Relaxed structures: AgAuCl4

A uniaxial stress strained AgAuCl4 along [001]. Positive strain is tensile. Indices refer to the conventional cell of the ordered crystal (C2/m). The atoms and the rest of the lattice relaxed, so that the only stress is the imposed one.

AgAuCl4 (C2/m), unstable to distortion according to a learned potential, relaxed in HSE06+D3 (VASP):
{"group": "C2/m", "cell": {"a": 7.536, "b": 6.832, "c": 7.492, "beta": 119.94}, "sites": [["Ag", "2a", 0, 0, 0], ["Au", "2c", 0, 0, 0.5], ["Cl", "4i", 0.2424, 0, 0.4018], ["Cl", "4i", 0.2498, 0, 0.839]]}

AgAuCl4 (C2/m), unstable to distortion according to a learned potential, relaxed in rev-vdW-DF2 (Quantum ESPRESSO):
{"group": "C2/m", "cell": {"a": 7.427, "b": 6.537, "c": 7.425, "beta": 119.42}, "sites": [["Ag", "2a", 0, 0, 0], ["Au", "2d", 0, 0.5, 0.5], ["Cl", "4i", 0.0905, 0.5, 0.8481], ["Cl", "4i", 0.1502, 0, 0.4013]]}

AgAuCl4 (C2/m), +1.5% uniaxial strain along [001], relaxed in HSE06+D3 (VASP):
{"group": "C2/m", "cell": {"a": 7.486, "b": 6.838, "c": 7.493, "beta": 118.72}, "sites": [["Ag", "2a", 0, 0, 0], ["Au", "2c", 0, 0, 0.5], ["Cl", "4i", 0.2407, 0, 0.3955], ["Cl", "4i", 0.2491, 0, 0.833]]}

AgAuCl4 (C2/m), +1.5% uniaxial strain along [001], relaxed in rev-vdW-DF2 (Quantum ESPRESSO):
{"group": "C2/m", "cell": {"a": 7.386, "b": 6.541, "c": 7.494, "beta": 119.15}, "sites": [["Ag", "2a", 0, 0, 0], ["Au", "2c", 0, 0, 0.5], ["Cl", "4i", 0.2434, 0.5, 0.1575], ["Cl", "4i", 0.2494, 0, 0.3957]]}

AgAuCl4 (C2/m), +1.5% uniaxial strain along [001], relaxed in r2SCAN+D3(BJ) (VASP):
{"group": "C2/m", "cell": {"a": 7.382, "b": 6.409, "c": 7.468, "beta": 119.11}, "sites": [["Ag", "2a", 0, 0, 0], ["Au", "2c", 0, 0, 0.5], ["Cl", "4i", 0.2455, 0.5, 0.1599], ["Cl", "4i", 0.2472, 0, 0.3965]]}

AgAuCl4 (C2/m), +3% uniaxial strain along [001], relaxed in HSE06+D3 (VASP):
{"group": "C2/m", "cell": {"a": 7.436, "b": 6.853, "c": 7.491, "beta": 117.47}, "sites": [["Ag", "2a", 0, 0, 0], ["Au", "2c", 0, 0, 0.5], ["Cl", "4i", 0.2396, 0, 0.3898], ["Cl", "4i", 0.248, 0, 0.8272]]}

AgAuCl4 (C2/m), +3% uniaxial strain along [001], relaxed in rev-vdW-DF2 (Quantum ESPRESSO):
{"group": "C2/m", "cell": {"a": 7.349, "b": 6.551, "c": 7.494, "beta": 117.99}, "sites": [["Ag", "2a", 0, 0, 0], ["Au", "2c", 0, 0, 0.5], ["Cl", "4i", 0.2451, 0.5, 0.1627], ["Cl", "4i", 0.2482, 0, 0.3909]]}

AgAuCl4 (C2/m), +3% uniaxial strain along [001], relaxed in r2SCAN+D3(BJ) (VASP):
{"group": "C2/m", "cell": {"a": 7.346, "b": 6.42, "c": 7.468, "beta": 117.95}, "sites": [["Ag", "2a", 0, 0, 0], ["Au", "2c", 0, 0, 0.5], ["Cl", "4i", 0.2462, 0, 0.3918], ["Cl", "4i", 0.2472, 0.5, 0.1651]]}

AgAuCl4 (C2/m), +4.5% uniaxial strain along [001], relaxed in HSE06+D3 (VASP):
{"group": "C2/m", "cell": {"a": 7.375, "b": 6.878, "c": 7.487, "beta": 116.16}, "sites": [["Ag", "2a", 0, 0, 0], ["Au", "2c", 0, 0, 0.5], ["Cl", "4i", 0.2389, 0, 0.384], ["Cl", "4i", 0.2472, 0, 0.8213]]}

AgAuCl4 (C2/m), +4.5% uniaxial strain along [001], relaxed in rev-vdW-DF2 (Quantum ESPRESSO):
{"group": "C2/m", "cell": {"a": 7.314, "b": 6.568, "c": 7.493, "beta": 116.81}, "sites": [["Ag", "2a", 0, 0, 0], ["Au", "2c", 0, 0, 0.5], ["Cl", "4i", 0.2472, 0.5, 0.1679], ["Cl", "4i", 0.2476, 0, 0.3866]]}

AgAuCl4 (C2/m), +4.5% uniaxial strain along [001], relaxed in r2SCAN+D3(BJ) (VASP):
{"group": "C2/m", "cell": {"a": 7.317, "b": 6.437, "c": 7.465, "beta": 116.79}, "sites": [["Ag", "2a", 0, 0, 0], ["Au", "2c", 0, 0, 0.5], ["Cl", "4i", 0.2457, 0, 0.3881], ["Cl", "4i", 0.2498, 0.5, 0.1698]]}

AgAuCl4 (C2/m), +4.5% uniaxial strain along [001], other dimensions held, relaxed in HSE06+D3 (VASP):
{"group": "C2/m", "cell": {"a": 7.626, "b": 6.832, "c": 7.58, "beta": 117.75}, "sites": [["Ag", "2a", 0, 0, 0], ["Au", "2c", 0, 0, 0.5], ["Cl", "4i", 0.2334, 0, 0.3908], ["Cl", "4i", 0.2408, 0, 0.8259]]}

AgAuCl4 (C2/m), +4.5% uniaxial strain along [001], other dimensions held, relaxed in rev-vdW-DF2 (Quantum ESPRESSO):
{"group": "C2/m", "cell": {"a": 7.51, "b": 6.537, "c": 7.579, "beta": 118.11}, "sites": [["Ag", "2a", 0, 0, 0], ["Au", "2c", 0, 0, 0.5], ["Cl", "4i", 0.2417, 0, 0.3903], ["Cl", "4i", 0.2488, 0, 0.8345]]}

AgAuCl4 (C2/m), +4.5% uniaxial strain along [001], other dimensions held, relaxed in r2SCAN+D3(BJ) (VASP):
{"group": "C2/m", "cell": {"a": 7.503, "b": 6.405, "c": 7.554, "beta": 118.06}, "sites": [["Ag", "2a", 0, 0, 0], ["Au", "2c", 0, 0, 0.5], ["Cl", "4i", 0.2398, 0, 0.391], ["Cl", "4i", 0.2469, 0, 0.8323]]}
